Relaxed structures: CaNi2Ga

One point defect at a time was put into CaNi2Ga: Ni vacancy; Ni-on-Ga antisite. The perfect cell has 32 atoms. Its lattice was held, and the atoms relaxed.

CaNi2Ga (P63/mmc), relaxed in r2SCAN:
{"group": "P6_3/mmc", "cell": {"a": 4.099, "c": 9.767}, "sites": [["Ca", "2d", "1/3", "2/3", 0.75], ["Ga", "2a", 0, 0, 0], ["Ni", "4f", "1/3", "2/3", 0.0331]]}

A neutral Ni vacancy in CaNi2Ga (P63/mmc), 32-atom cell, relaxed in r2SCAN:
{"group": "P3m1", "cell": {"a": 8.197, "c": 9.767}, "sites": [["Ca", "1a", 0, 0, 0.2656], ["Ca", "1c", "2/3", "1/3", 0.7477], ["Ca", "3d", 0, 0.5, 0.25], ["Ca", "3d", 0.169, 0.338, 0.7509], ["Ga", "1b", "1/3", "2/3", 0.001], ["Ga", "1b", "1/3", "2/3", 0.5121], ["Ga", "3d", 0.3285, 0.1643, 0.4917], ["Ga", "3d", 0.333, 0.1665, 0.9992], ["Ni", "1a", 0, 0, 0.9705], ["Ni", "1c", "2/3", "1/3", 0.0305], ["Ni", "1c", "2/3", "1/3", 0.4612], ["Ni", "3d", 0.0002, 0.5001, 0.9664], ["Ni", "3d", 0.1665, 0.3331, 0.0336], ["Ni", "3d", 0.1683, 0.3365, 0.4654], ["Ni", "3d", 0.5016, 0.0031, 0.5346]]}

A neutral Ni vacancy in CaNi2Ga (P63/mmc), 32-atom cell, relaxed in PBEsol:
{"group": "P3m1", "cell": {"a": 8.166, "c": 9.633}, "sites": [["Ca", "1a", 0, 0, 0.2643], ["Ca", "1c", "2/3", "1/3", 0.7481], ["Ca", "3d", 0.0004, 0.5002, 0.2499], ["Ca", "3d", 0.1685, 0.3369, 0.7509], ["Ga", "1b", "1/3", "2/3", 0.0009], ["Ga", "1b", "1/3", "2/3", 0.5133], ["Ga", "3d", 0.3277, 0.1638, 0.4916], ["Ga", "3d", 0.3332, 0.1666, 0.9996], ["Ni", "1a", 0, 0, 0.9692], ["Ni", "1c", "2/3", "1/3", 0.0336], ["Ni", "1c", "2/3", "1/3", 0.459], ["Ni", "3d", 0.0004, 0.5002, 0.9637], ["Ni", "3d", 0.1665, 0.3331, 0.0363], ["Ni", "3d", 0.1685, 0.3369, 0.4628], ["Ni", "3d", 0.5018, 0.0035, 0.5369]]}

A neutral Ni-on-Ga antisite in CaNi2Ga (P63/mmc), 32-atom cell, relaxed in r2SCAN:
{"group": "P-3m1", "cell": {"a": 8.197, "c": 9.767}, "sites": [["Ca", "2d", "1/3", "2/3", 0.7511], ["Ca", "6i", 0.1626, 0.3252, 0.2482], ["Ga", "1b", 0, 0, 0.5], ["Ga", "3e", 0, 0.5, 0], ["Ga", "3f", 0, 0.5, 0.5], ["Ni", "1a", 0, 0, 0], ["Ni", "2d", "1/3", "2/3", 0.0349], ["Ni", "2d", "1/3", "2/3", 0.4669], ["Ni", "6i", 0.1648, 0.3296, 0.969], ["Ni", "6i", 0.1667, 0.3335, 0.5322]]}

A neutral Ni-on-Ga antisite in CaNi2Ga (P63/mmc), 32-atom cell, relaxed in PBEsol:
{"group": "P-3m1", "cell": {"a": 8.166, "c": 9.633}, "sites": [["Ca", "2d", "1/3", "2/3", 0.7507], ["Ca", "6i", 0.1624, 0.3247, 0.2482], ["Ga", "1b", 0, 0, 0.5], ["Ga", "3e", 0, 0.5, 0], ["Ga", "3f", 0, 0.5, 0.5], ["Ni", "1a", 0, 0, 0], ["Ni", "2d", "1/3", "2/3", 0.037], ["Ni", "2d", "1/3", "2/3", 0.4639], ["Ni", "6i", 0.1649, 0.3298, 0.9667], ["Ni", "6i", 0.1668, 0.3335, 0.5344]]}
